Relaxed structures: Mg3TaPd4

Films of Mg3TaPd4 with (110) faces were cut to different thicknesses. Each has the bulk's composition, and bare surfaces. The in-plane lattice was held at the bulk's, and all atoms relaxed.

Mg3TaPd4 (P4/mmm), relaxed in PBEsol:
{"group": "P4/mmm", "cell": {"a": 2.93, "c": 14.473}, "sites": [["Mg", "1a", 0, 0, 0], ["Mg", "2g", 0, 0, 0.2444], ["Pd", "2h", 0.5, 0.5, 0.1222], ["Pd", "2h", 0.5, 0.5, 0.3706], ["Ta", "1b", 0, 0, 0.5]]}

The (110) surface of Mg3TaPd4 (P4/mmm), 4.1 Å film, relaxed in r2SCAN:
16
Lattice="14.4279 0 0 0 4.1746 0 0 0 15.0699" pbc="T T F"
Mg 0 2.087 6.311
Mg 3.503 2.087 6.325
Mg 10.925 2.087 6.325
Pd 1.763 0 6.646
Pd 5.341 0 6.599
Pd 9.086 0 6.599
Pd 12.665 0 6.646
Ta 7.214 2.087 6.623
Ta 7.214 0 8.447
Pd 1.763 2.087 8.424
Pd 12.665 2.087 8.424
Pd 5.341 2.087 8.471
Pd 9.086 2.087 8.471
Mg 3.503 0 8.745
Mg 10.925 0 8.745
Mg 0 0 8.759

The (110) surface of Mg3TaPd4 (P4/mmm), 4.1 Å film, relaxed in PBEsol:
16
Lattice="14.4734 0 0 0 4.1433 0 0 0 15.0699" pbc="T T F"
Mg 0 2.072 6.31
Mg 3.53 2.072 6.318
Mg 10.943 2.072 6.318
Pd 5.383 0 6.605
Pd 9.09 0 6.605
Ta 7.237 2.072 6.617
Pd 1.78 0 6.664
Pd 12.694 0 6.664
Pd 1.78 2.072 8.406
Pd 12.694 2.072 8.406
Ta 7.237 0 8.453
Pd 5.383 2.072 8.465
Pd 9.09 2.072 8.465
Mg 0 0 8.76
Mg 3.53 0 8.752
Mg 10.943 0 8.752

The (110) surface of Mg3TaPd4 (P4/mmm), 6.2 Å film, relaxed in r2SCAN:
24
Lattice="14.4279 0 0 0 4.1746 0 0 0 17.1399" pbc="T T F"
Mg 0 2.087 6.306
Mg 3.519 2.087 6.269
Mg 10.909 2.087 6.269
Pd 1.756 0 6.583
Pd 5.392 0 6.566
Pd 9.035 0 6.566
Pd 12.671 0 6.583
Ta 7.214 2.087 6.748
Mg 0 0 8.57
Mg 3.538 0 8.57
Ta 7.214 0 8.57
Mg 10.89 0 8.57
Pd 1.824 2.087 8.57
Pd 5.248 2.087 8.57
Pd 9.18 2.087 8.57
Pd 12.604 2.087 8.57
Ta 7.214 2.087 10.392
Pd 1.756 0 10.556
Pd 5.392 0 10.574
Pd 9.035 0 10.574
Pd 12.671 0 10.556
Mg 0 2.087 10.834
Mg 3.519 2.087 10.871
Mg 10.909 2.087 10.871

The (110) surface of Mg3TaPd4 (P4/mmm), 6.2 Å film, relaxed in PBEsol:
24
Lattice="14.4734 0 0 0 4.1433 0 0 0 17.1399" pbc="T T F"
Mg 0 2.072 6.315
Mg 3.543 2.072 6.278
Mg 10.93 2.072 6.278
Pd 1.772 0 6.615
Pd 5.427 0 6.574
Pd 9.046 0 6.574
Pd 12.701 0 6.615
Ta 7.237 2.072 6.733
Mg 0 0 8.57
Mg 3.572 0 8.57
Ta 7.237 0 8.57
Mg 10.901 0 8.57
Pd 1.841 2.072 8.57
Pd 5.305 2.072 8.57
Pd 9.168 2.072 8.57
Pd 12.633 2.072 8.57
Ta 7.237 2.072 10.407
Pd 1.772 0 10.525
Pd 12.701 0 10.525
Pd 5.427 0 10.566
Pd 9.046 0 10.566
Mg 0 2.072 10.825
Mg 3.543 2.072 10.862
Mg 10.93 2.072 10.862

The (110) surface of Mg3TaPd4 (P4/mmm), 8.3 Å film, relaxed in r2SCAN:
32
Lattice="14.4279 0 0 0 4.1746 0 0 0 19.2098" pbc="T T F"
Mg 3.567 2.087 6.22
Mg 10.861 2.087 6.22
Mg 0 2.087 6.264
Pd 1.751 0 6.503
Pd 12.677 0 6.503
Pd 5.466 0 6.595
Pd 8.962 0 6.595
Ta 7.214 2.087 6.868
Mg 0 0 8.539
Mg 3.468 0 8.493
Mg 10.96 0 8.493
Pd 1.759 2.087 8.503
Pd 12.669 2.087 8.503
Pd 5.195 2.087 8.569
Pd 9.233 2.087 8.569
Ta 7.214 0 8.722
Ta 7.214 2.087 10.488
Pd 5.195 0 10.641
Pd 9.233 0 10.641
Pd 1.759 0 10.707
Pd 12.669 0 10.707
Mg 0 2.087 10.67
Mg 3.468 2.087 10.717
Mg 10.96 2.087 10.717
Ta 7.214 0 12.341
Pd 5.466 2.087 12.615
Pd 8.962 2.087 12.615
Pd 1.751 2.087 12.707
Pd 12.677 2.087 12.707
Mg 0 0 12.945
Mg 3.567 0 12.989
Mg 10.861 0 12.989

The (110) surface of Mg3TaPd4 (P4/mmm), 8.3 Å film, relaxed in PBEsol:
32
Lattice="14.4734 0 0 0 4.1433 0 0 0 19.2098" pbc="T T F"
Mg 3.592 2.072 6.232
Mg 10.881 2.072 6.232
Mg 0 2.072 6.285
Pd 1.767 0 6.549
Pd 12.706 0 6.549
Pd 5.496 0 6.605
Pd 8.977 0 6.605
Ta 7.237 2.072 6.84
Mg 3.506 0 8.507
Mg 10.967 0 8.507
Pd 1.78 2.072 8.516
Pd 12.693 2.072 8.516
Mg 0 0 8.555
Pd 5.257 2.072 8.573
Pd 9.217 2.072 8.573
Ta 7.237 0 8.713
Ta 7.237 2.072 10.497
Pd 5.257 0 10.636
Pd 9.217 0 10.636
Pd 1.78 0 10.694
Pd 12.693 0 10.694
Mg 0 2.072 10.655
Mg 3.506 2.072 10.703
Mg 10.967 2.072 10.703
Ta 7.237 0 12.37
Pd 5.496 2.072 12.605
Pd 8.977 2.072 12.605
Pd 1.767 2.072 12.661
Pd 12.706 2.072 12.661
Mg 0 0 12.925
Mg 3.592 0 12.978
Mg 10.881 0 12.978

The (110) surface of Mg3TaPd4 (P4/mmm), 10.3 Å film, relaxed in r2SCAN:
40
Lattice="14.4279 0 0 0 4.1746 0 0 0 21.2797" pbc="T T F"
Mg 0 2.087 6.174
Mg 3.6 2.087 6.219
Mg 10.828 2.087 6.219
Pd 1.77 0 6.447
Pd 12.658 0 6.447
Pd 5.489 0 6.643
Pd 8.938 0 6.643
Ta 7.214 2.087 6.869
Pd 1.745 2.087 8.422
Pd 12.683 2.087 8.422
Mg 0 0 8.456
Mg 3.467 0 8.471
Mg 10.961 0 8.471
Pd 5.251 2.087 8.621
Pd 9.177 2.087 8.621
Ta 7.214 0 8.774
Pd 1.691 0 10.64
Pd 5.16 0 10.64
Pd 9.268 0 10.64
Pd 12.737 0 10.64
Mg 0 2.087 10.64
Mg 3.36 2.087 10.64
Ta 7.214 2.087 10.64
Mg 11.068 2.087 10.64
Ta 7.214 0 12.505
Pd 5.251 2.087 12.659
Pd 9.177 2.087 12.659
Mg 0 0 12.824
Mg 3.467 0 12.809
Mg 10.961 0 12.809
Pd 1.745 2.087 12.858
Pd 12.683 2.087 12.858
Ta 7.214 2.087 14.41
Pd 5.489 0 14.637
Pd 8.938 0 14.637
Pd 1.77 0 14.832
Pd 12.658 0 14.832
Mg 0 2.087 15.106
Mg 3.6 2.087 15.061
Mg 10.828 2.087 15.061

The (110) surface of Mg3TaPd4 (P4/mmm), 10.3 Å film, relaxed in PBEsol:
40
Lattice="14.4734 0 0 0 4.1433 0 0 0 21.2797" pbc="T T F"
Mg 0 2.072 6.211
Mg 3.621 2.072 6.243
Mg 10.853 2.072 6.243
Pd 1.783 0 6.503
Pd 12.69 0 6.503
Pd 5.505 0 6.662
Pd 8.968 0 6.662
Ta 7.237 2.072 6.857
Pd 1.762 2.072 8.447
Pd 12.712 2.072 8.447
Mg 0 0 8.485
Mg 3.5 0 8.497
Mg 10.973 0 8.497
Pd 5.299 2.072 8.631
Pd 9.174 2.072 8.631
Ta 7.237 0 8.763
Pd 1.71 0 10.64
Pd 5.218 0 10.64
Pd 9.256 0 10.64
Pd 12.763 0 10.64
Mg 0 2.072 10.64
Mg 3.398 2.072 10.64
Ta 7.237 2.072 10.64
Mg 11.075 2.072 10.64
Ta 7.237 0 12.516
Pd 5.299 2.072 12.649
Pd 9.174 2.072 12.649
Mg 0 0 12.794
Mg 3.5 0 12.783
Mg 10.973 0 12.783
Pd 1.762 2.072 12.832
Pd 12.712 2.072 12.832
Ta 7.237 2.072 14.422
Pd 5.505 0 14.617
Pd 8.968 0 14.617
Pd 1.783 0 14.777
Pd 12.69 0 14.777
Mg 3.621 2.072 15.037
Mg 10.853 2.072 15.037
Mg 0 2.072 15.069
